Relaxed structures: CaOF

The amount of N in CaOF was varied, by putting it in place of one O atom in cells of 24 and 12 atoms. In each cell the atoms and the lattice relaxed.

CaOF (C2/m), relaxed in r2SCAN+D3(BJ):
{"group": "C2/m", "cell": {"a": 6.376, "b": 3.916, "c": 6.265, "beta": 97.85}, "sites": [["Ca", "4i", 0.2043, 0, 0.2539], ["F", "4i", 0.1575, 0, 0.8718], ["O", "4i", 0.0707, 0.5, 0.4148]]}

N substituting for O in CaOF (C2/m), 12.5% N, spin-polarized, relaxed in HSE06:
24
Lattice="0.8928 3.916 -6.3012 0.8928 -3.916 -6.3012 -6.4597 3.916 -0.0079" pbc="T T T"
Ca -0.334 1.957 -11.014
Ca -3.606 3.916 -11.018
N -2.338 3.916 -9.002
O 0.806 -1.962 -8.937
O -2.41 0 -8.942
O 0.806 1.962 -8.937
Ca -0.212 0 -7.912
Ca -3.448 1.969 -7.9
F -1.213 -1.94 -7.099
F -4.434 0 -7.121
F -1.213 1.94 -7.099
F -4.464 3.916 -7.099
F -0.219 0 -5.491
F -3.455 1.954 -5.486
F -0.233 3.916 -5.497
F -3.455 5.878 -5.486
Ca -1.227 1.959 -4.713
Ca -4.469 3.916 -4.69
O -2.272 0 -3.666
O -5.505 1.969 -3.675
O -2.26 3.916 -3.675
O -5.505 5.864 -3.675
Ca -1.088 0 -1.592
Ca -4.341 1.947 -1.599

N substituting for O in CaOF (C2/m), 12.5% N, spin-polarized, relaxed in PBEsol:
24
Lattice="0.8774 3.9004 -6.2332 0.8774 -3.9004 -6.2332 -6.3991 3.9004 -0.0149" pbc="T T T"
Ca -0.345 1.948 -10.901
Ca -3.589 3.9 -10.906
N -2.341 3.9 -8.899
O 0.777 -1.954 -8.833
O -2.407 0 -8.837
O 0.777 1.954 -8.832
Ca -0.217 0 -7.826
Ca -3.42 1.967 -7.819
F -4.39 0 -7.057
F -1.199 -1.934 -7.031
F -1.199 1.934 -7.031
F -4.429 3.9 -7.026
F -0.232 0 -5.429
F -3.432 1.945 -5.425
F -0.247 3.9 -5.435
F -3.432 5.856 -5.425
Ca -1.222 1.952 -4.667
Ca -4.434 3.9 -4.646
O -5.446 1.961 -3.654
O -2.231 3.9 -3.65
O -5.446 5.84 -3.654
O -2.253 0 -3.632
Ca -1.077 0 -1.573
Ca -4.297 1.934 -1.586

N substituting for O in CaOF (C2/m), 12.5% N, spin-polarized, relaxed in r2SCAN:
24
Lattice="0.8845 3.9149 -6.2629 0.8845 -3.9149 -6.2629 -6.432 3.9149 -0.0124" pbc="T T T"
Ca -0.343 1.959 -10.951
Ca -3.601 3.915 -10.962
O 0.788 -1.961 -8.87
O -2.416 0 -8.875
O 0.788 1.961 -8.87
N -2.345 3.915 -8.94
Ca -0.216 0 -7.859
Ca -3.438 1.97 -7.85
F -1.207 -1.942 -7.059
F -4.413 0 -7.082
F -1.207 1.942 -7.059
F -4.448 3.915 -7.055
F -0.227 0 -5.462
F -3.448 1.953 -5.457
F -0.244 3.915 -5.464
F -3.448 5.877 -5.457
Ca -1.227 1.956 -4.688
Ca -4.453 3.915 -4.671
O -2.26 0 -3.654
O -5.473 1.968 -3.671
O -2.244 3.915 -3.667
O -5.473 5.861 -3.671
Ca -1.081 0 -1.578
Ca -4.322 1.945 -1.587

N substituting for O in CaOF (C2/m), 12.5% N, spin-polarized, relaxed in r2SCAN+D3(BJ):
24
Lattice="0.8792 3.9007 -6.2376 0.8792 -3.9007 -6.2376 -6.4083 3.9007 -0.0144" pbc="T T T"
Ca -0.347 1.952 -10.908
Ca -3.593 3.901 -10.921
N -2.341 3.901 -8.903
O 0.782 -1.953 -8.832
O -2.411 0 -8.837
O 0.782 1.953 -8.832
Ca -0.216 0 -7.827
Ca -3.425 1.963 -7.819
F -4.398 0 -7.054
F -1.204 -1.935 -7.03
F -1.204 1.936 -7.03
F -4.433 3.901 -7.027
F -0.228 0 -5.442
F -3.438 1.946 -5.438
F -0.246 3.901 -5.443
F -3.438 5.856 -5.438
Ca -1.227 1.948 -4.67
Ca -4.439 3.901 -4.655
O -5.453 1.961 -3.66
O -2.236 3.901 -3.655
O -5.453 5.84 -3.66
O -2.252 0 -3.642
Ca -1.075 0 -1.571
Ca -4.305 1.937 -1.581

N substituting for O in CaOF (C2/m), 25% N, spin-polarized, relaxed in HSE06:
12
Lattice="0 3.9063 0 -6.4896 0 -0.0064 2.3464 -1.9532 6.336" pbc="T T T"
F -1.132 0 0.792
F -4.348 1.953 0.849
Ca -5.416 0 1.593
Ca -2.116 1.953 1.593
O 0.042 1.953 2.641
O -3.173 0 2.657
N -4.142 0 3.614
O -0.993 1.953 3.681
Ca -2.003 0 4.748
Ca 1.215 1.953 4.726
F 0.217 0 5.538
F -3.009 1.953 5.544

N substituting for O in CaOF (C2/m), 25% N, spin-polarized, relaxed in PBEsol:
12
Lattice="0 3.8842 0 -6.4325 0 -0.0142 2.3335 -1.9421 6.2764" pbc="T T T"
F -1.125 0 0.785
F -4.313 1.942 0.845
Ca -5.372 0 1.572
Ca -2.095 1.942 1.566
O -3.138 0 2.623
O 0.055 1.942 2.604
N -4.113 0 3.582
O -0.994 1.942 3.648
Ca -1.977 0 4.705
Ca 1.22 1.942 4.678
F 0.225 0 5.483
F -2.965 1.942 5.48

N substituting for O in CaOF (C2/m), 25% N, spin-polarized, relaxed in r2SCAN:
12
Lattice="0 3.9013 0 -6.4638 0 -0.0113 2.342 -1.9507 6.3019" pbc="T T T"
F -1.129 0 0.785
F -4.337 1.951 0.838
Ca -5.394 0 1.572
Ca -2.11 1.951 1.581
O -3.154 0 2.631
O 0.056 1.951 2.614
N -4.133 0 3.6
O -0.993 1.951 3.672
Ca -1.987 0 4.725
Ca 1.215 1.951 4.707
F 0.222 0 5.513
F -2.987 1.951 5.504

N substituting for O in CaOF (C2/m), 25% N, spin-polarized, relaxed in r2SCAN+D3(BJ):
12
Lattice="0 3.8865 0 -6.4405 0 -0.0137 2.3359 -1.9433 6.2779" pbc="T T T"
F -1.125 0 0.781
F -4.321 1.943 0.831
Ca -5.377 0 1.563
Ca -2.104 1.943 1.574
O -3.141 0 2.617
O 0.058 1.943 2.601
N -4.118 0 3.587
O -0.988 1.943 3.659
Ca -1.975 0 4.707
Ca 1.215 1.943 4.69
F 0.224 0 5.493
F -2.975 1.943 5.482
